Relaxed structures: NiZnSn8

Films of NiZnSn8 with (100) faces were cut to different thicknesses. Each has the bulk's composition, and bare surfaces. Indices refer to the conventional cell of the ordered crystal (C222). The in-plane lattice was held at the bulk's, and all atoms relaxed.

The (100) surface of NiZnSn8 (C222), 6.5 Å film, relaxed in PBE:
20
Lattice="11.8721 0 0 0 6.4797 0 0 0 18.588" pbc="T T F"
Sn 1.207 1.378 7.188
Sn 10.665 5.102 7.188
Sn 7.112 1.73 7.262
Sn 4.76 4.75 7.262
Sn 9.997 1.451 8.192
Sn 4.078 1.552 8.195
Sn 7.794 4.928 8.195
Sn 1.875 5.029 8.192
Zn 0 3.24 9.056
Ni 5.936 0 9.161
Ni 0 0 9.427
Zn 5.936 3.24 9.532
Sn 7.811 1.451 10.396
Sn 1.858 1.552 10.393
Sn 10.014 4.928 10.393
Sn 4.061 5.029 10.396
Sn 10.696 1.73 11.326
Sn 1.176 4.75 11.326
Sn 4.729 1.378 11.4
Sn 7.143 5.102 11.4

The (100) surface of NiZnSn8 (C222), 9.7 Å film, relaxed in PBE:
30
Lattice="11.8721 0 0 0 6.4797 0 0 0 21.8202" pbc="T T F"
Sn 1.132 1.054 6.541
Sn 6.793 1.952 6.464
Sn 5.079 4.528 6.464
Sn 10.74 5.425 6.541
Zn 0 3.24 7.686
Ni 5.936 0 7.953
Sn 4.366 2.083 8.468
Sn 7.506 4.397 8.468
Sn 10.469 0.994 8.763
Sn 1.403 5.486 8.763
Sn 7.467 1.307 9.574
Sn 4.405 5.173 9.574
Sn 1.504 1.976 9.845
Sn 10.368 4.504 9.845
Ni 0 0 10.91
Zn 5.936 3.24 10.91
Sn 10.368 1.976 11.975
Sn 1.504 4.504 11.975
Sn 4.405 1.307 12.246
Sn 7.467 5.173 12.246
Sn 1.403 0.994 13.058
Sn 10.469 5.486 13.058
Sn 7.506 2.083 13.352
Sn 4.366 4.397 13.352
Ni 5.936 0 13.867
Zn 0 3.24 14.134
Sn 10.74 1.054 15.279
Sn 1.132 5.425 15.279
Sn 5.079 1.952 15.356
Sn 6.793 4.528 15.356

The (100) surface of NiZnSn8 (C222), 12.9 Å film, relaxed in PBE:
40
Lattice="11.8721 0 0 0 6.4797 0 0 0 25.0524" pbc="T T F"
Sn 6.906 1.941 6.416
Sn 4.966 4.539 6.416
Sn 1.275 1.128 6.957
Sn 10.597 5.351 6.957
Ni 5.936 0 7.806
Sn 4.187 1.973 8.005
Sn 7.685 4.507 8.005
Zn 0 3.24 8.09
Sn 10.453 1.013 9.105
Sn 1.419 5.467 9.105
Sn 7.447 1.309 9.465
Sn 4.425 5.171 9.465
Sn 1.61 1.944 10.174
Sn 10.262 4.535 10.174
Zn 5.936 3.24 10.691
Ni 0 0 11.23
Sn 4.426 0.971 11.713
Sn 7.446 5.509 11.713
Sn 10.447 2.03 12.189
Sn 1.425 4.45 12.189
Sn 7.361 2.03 12.863
Sn 4.511 4.45 12.863
Sn 1.51 0.971 13.34
Sn 10.362 5.509 13.34
Ni 5.936 0 13.823
Zn 0 3.24 14.361
Sn 4.326 1.944 14.878
Sn 7.546 4.535 14.878
Sn 10.361 1.309 15.588
Sn 1.511 5.171 15.588
Sn 7.355 1.013 15.948
Sn 4.517 5.467 15.948
Sn 1.749 1.973 17.048
Zn 5.936 3.24 16.962
Sn 10.123 4.507 17.048
Ni 0 0 17.246
Sn 4.661 1.128 18.096
Sn 7.211 5.351 18.096
Sn 10.902 1.941 18.636
Sn 0.97 4.539 18.636
